Orthorhombic YEr3V4O16 from first principles

The starting structure is Materials Project mp-1216053.

VASP relaxed the atoms and the lattice in PBE+U, with PBE PAW potentials (O, V_pv, Y_sv, Er_3), a 520 eV cutoff, Gaussian smearing of 0.05 eV, U = 3.25 eV on V d and 4×4×2 k-points along the computed cell's own vectors. r2SCAN was run once at that geometry, with no U, from the same starting spins. The spins are collinear and spin–orbit coupling is left out, so no moment has an orbital part. An atom's moment is the part within a sphere round it, so the atoms' moments needn't add up to the cell's.

Computing times, on virtual CPUs of a shared server
Method | k-points | Work | Runs | Total CPU time
PBE+U (VASP) | 4×4×2 | 1 cell of 24 atoms, relaxed | 4 | 2.5 h
r2SCAN (VASP) | 4×4×2 | 1 cell of 24 atoms, fixed geometry | 1 | 67 min
A total includes any relaxation, mostly from another method's geometry, and further runs for band edges, spin states, other properties or references, whose cells and meshes can differ.

The 4f electrons of Er are frozen in the core, as in Er³⁺, so no computed moment includes theirs. By Hund's rules the free ion has 9 μB, from spin and orbit together, and a crystal's field can lower that. The PBE+U formation energy is against the pure elements, each relaxed by the same method but with no U on V. It includes the fitted corrections of Wang et al. (2021) that the Materials Project uses: −0.687 eV for each O and −1.700 eV for each V. In a test on known compounds, such values lay typically 0.05 eV per atom from measured enthalpies, and over 0.18 in one case of ten. It doesn't show whether the crystal is stable against other compounds.

The crystal is orthorhombic (C222). Its 24-atom cell in POSCAR format:
YEr3V4O16
1.0
3.1642 -5.0659 0
3.1642 5.0659 0
0 0 10.1344
O V Y Er
16 4 1 3
Direct
0.7691 0.5826 0.5933
0.2698 0.0841 0.0929
0.5826 0.7691 0.4067
0.0841 0.2698 0.9071
0.9145 0.2301 0.3414
0.4161 0.7298 0.844
0.2301 0.9145 0.6586
0.7298 0.4161 0.156
0.4174 0.2309 0.4067
0.9159 0.7302 0.9071
0.2309 0.4174 0.5933
0.7302 0.9159 0.0929
0.7699 0.0855 0.6586
0.2702 0.5839 0.156
0.0855 0.7699 0.3414
0.5839 0.2702 0.844
0.5 0.5 0.5
0 0 0
0.5 0 0.7515
0 0.5 0.2485
0 0 0.5
0.5 0.5 0
0 0.5 0.7507
0.5 0 0.2493

Spin moments in μB, without the 4f electrons of Er, in the same order of atoms:
PBE+U: 0.00 0.00 0.00 0.00 0.00 0.00 0.00 0.00 0.00 0.00 0.00 0.00 0.00 0.00 0.00 0.00 0.00 0.00 0.00 0.00 0.00 0.00 0.00 0.00
r2SCAN: 0.00 0.00 0.00 0.00 0.00 0.00 0.00 0.00 0.00 0.00 0.00 0.00 0.00 0.00 0.00 0.00 0.00 0.00 0.00 0.00 0.00 0.00 0.00 0.00

Net spin moment of the 24-atom cell, without the 4f electrons of Er: PBE+U gives 0.00 μB, r2SCAN gives 0.00 μB
Formation energy: PBE+U gives −3.215 eV/atom
Volume: PBE+U gives 13.54 Å³ per atom

In PBE+U the state given has no atom with a moment of 0.1 μB or more, and a gap at the computed k-points. Its spins started with sizes of 3 μB on V. The crystal was first relaxed from a start with parallel spins, and two other patterns of signs were then tried at that geometry. Both ended with much the same moments as the first. An order that wasn't tried may lie lower. The relaxation kept the symmetry of the atoms and their starting spins. Any distortions of under 0.02 Å were then averaged out.